Relaxed structures: AgSCO3F3

In AgSCO3F3, a fraction x of the Ag atoms was replaced by Cu. Every composition used one cell of 18 atoms with 2 of these sites, and the atoms and the lattice relaxed.

AgSCO3F3 (R-3), relaxed in r2SCAN+D3(BJ) (our DFT code):
{"group": "R-3", "cell": {"a": 5.192, "c": 32.694}, "sites": [["Ag", "6c", 0, 0, 0.1655], ["C", "6c", 0, 0, 0.3839], ["F", "18f", 0.0253, 0.7723, 0.6296], ["O", "18f", 0.0063, 0.7308, 0.4516], ["S", "6c", 0, 0, 0.4405]]}

AgSCO3F3 (R-3), relaxed in rVV10 (our DFT code):
{"group": "R-3", "cell": {"a": 5.234, "c": 32.989}, "sites": [["Ag", "6c", 0, 0, 0.1655], ["C", "6c", 0, 0, 0.3829], ["F", "18f", 0.0288, 0.7726, 0.6306], ["O", "18f", 0.0061, 0.7286, 0.451], ["S", "6c", 0, 0, 0.4399]]}

AgSCO3F3 (R-3), relaxed in optPBE-vdW (VASP):
{"group": "R-3", "cell": {"a": 5.232, "c": 32.996}, "sites": [["Ag", "6c", 0, 0, 0.1648], ["C", "6c", 0, 0, 0.383], ["F", "18f", 0.0319, 0.7733, 0.6307], ["O", "18f", 0.0091, 0.7318, 0.4507], ["S", "6c", 0, 0, 0.4398]]}

AgSCO3F3 (R-3), relaxed in HSE06+D3(BJ) (our DFT code):
{"group": "R-3", "cell": {"a": 5.31, "c": 32.817}, "sites": [["Ag", "6c", 0, 0, 0.1648], ["C", "6c", 0, 0, 0.386], ["F", "18f", 0.022, 0.2447, 0.6274], ["O", "18f", 0.0081, 0.2687, 0.4531], ["S", "6c", 0, 0, 0.4421]]}

AgSCO3F3 (R-3), relaxed in LDA (CP2K):
{"group": "R-3", "cell": {"a": 5.05, "c": 32.03}, "sites": [["Ag", "6c", 0, 0, 0.1658], ["C", "6c", 0, 0, 0.3818], ["F", "18f", 0.0351, 0.7707, 0.632], ["O", "18f", 0.0048, 0.7207, 0.4504], ["S", "6c", 0, 0, 0.4391]]}

CuAgS2C2O6F6 (R3), unstable to distortion according to a learned potential, relaxed in rVV10 (our DFT code) (doubtful: two programs disagree under rVV10):
{"group": "R3", "cell": {"a": 5.1, "c": 32.692}, "sites": [["Ag", "3a", 0, 0, 0.1661], ["C", "3a", 0, 0, 0.3846], ["C", "3a", 0, 0, 0.6154], ["Cu", "3a", 0, 0, 0.8338], ["F", "9b", 0.085, 0.6691, 0.2958], ["F", "9b", 0.1091, 0.3978, 0.0376], ["O", "9b", 0.0328, 0.6243, 0.1201], ["O", "9b", 0.0345, 0.4057, 0.2133], ["S", "3a", 0, 0, 0.4421], ["S", "3a", 0, 0, 0.5579]]}

CuAgS2C2O6F6 (R3), unstable to distortion according to a learned potential, relaxed in optPBE-vdW (VASP):
{"group": "R3", "cell": {"a": 5.101, "c": 32.683}, "sites": [["Ag", "3a", 0, 0, 0.1659], ["C", "3a", 0, 0, 0.3846], ["C", "3a", 0, 0, 0.6154], ["Cu", "3a", 0, 0, 0.834], ["F", "9b", 0.0055, 0.7523, 0.6292], ["F", "9b", 0.1062, 0.398, 0.0375], ["O", "9b", 0.0348, 0.6247, 0.1198], ["O", "9b", 0.0356, 0.296, 0.5468], ["S", "3a", 0, 0, 0.442], ["S", "3a", 0, 0, 0.558]]}

CuAgS2C2O6F6 (R3), unstable to distortion according to a learned potential, relaxed in HSE06+D3(BJ) (our DFT code):
{"group": "R3", "cell": {"a": 5.13, "c": 32.751}, "sites": [["Ag", "3a", 0, 0, 0.166], ["C", "3a", 0, 0, 0.3876], ["C", "3a", 0, 0, 0.6124], ["Cu", "3a", 0, 0, 0.834], ["F", "9b", 0.0976, 0.68, 0.2925], ["F", "9b", 0.1126, 0.4067, 0.0408], ["O", "9b", 0.0345, 0.2897, 0.545], ["O", "9b", 0.0394, 0.7478, 0.455], ["S", "3a", 0, 0, 0.4438], ["S", "3a", 0, 0, 0.5562]]}

CuAgS2C2O6F6 (R3), unstable to distortion according to a learned potential, relaxed in LDA (CP2K):
{"group": "R3", "cell": {"a": 4.961, "c": 31.503}, "sites": [["Ag", "3a", 0, 0, 0.1662], ["C", "3a", 0, 0, 0.3836], ["C", "3a", 0, 0, 0.6164], ["Cu", "3a", 0, 0, 0.8337], ["F", "9b", 0.0036, 0.7486, 0.6304], ["F", "9b", 0.111, 0.3909, 0.0363], ["O", "9b", 0.0268, 0.6217, 0.1202], ["O", "9b", 0.0284, 0.4024, 0.2131], ["S", "3a", 0, 0, 0.4419], ["S", "3a", 0, 0, 0.5581]]}

CuSCO3F3 (R-3), unstable to distortion according to a learned potential, relaxed in rVV10 (our DFT code):
{"group": "R-3", "cell": {"a": 4.936, "c": 32.531}, "sites": [["C", "6c", 0, 0, 0.3856], ["Cu", "6c", 0, 0, 0.1664], ["F", "18f", 0.0173, 0.266, 0.6282], ["O", "18f", 0.001, 0.2916, 0.4551], ["S", "6c", 0, 0, 0.4435]]}

CuSCO3F3 (R-3), unstable to distortion according to a learned potential, relaxed in HSE06+D3(BJ) (our DFT code):
{"group": "R-3", "cell": {"a": 4.952, "c": 32.595}, "sites": [["C", "6c", 0, 0, 0.3886], ["Cu", "6c", 0, 0, 0.1665], ["F", "18f", 0.0083, 0.2554, 0.6248], ["O", "18f", 0.0007, 0.2842, 0.4565], ["S", "6c", 0, 0, 0.4452]]}

CuSCO3F3 (R-3), unstable to distortion according to a learned potential, relaxed in LDA (CP2K):
{"group": "R-3", "cell": {"a": 4.799, "c": 31.342}, "sites": [["C", "6c", 0, 0, 0.3847], ["Cu", "6c", 0, 0, 0.1665], ["F", "18f", 0.0209, 0.7492, 0.6293], ["O", "18f", 0.0008, 0.704, 0.4555], ["S", "6c", 0, 0, 0.4434]]}
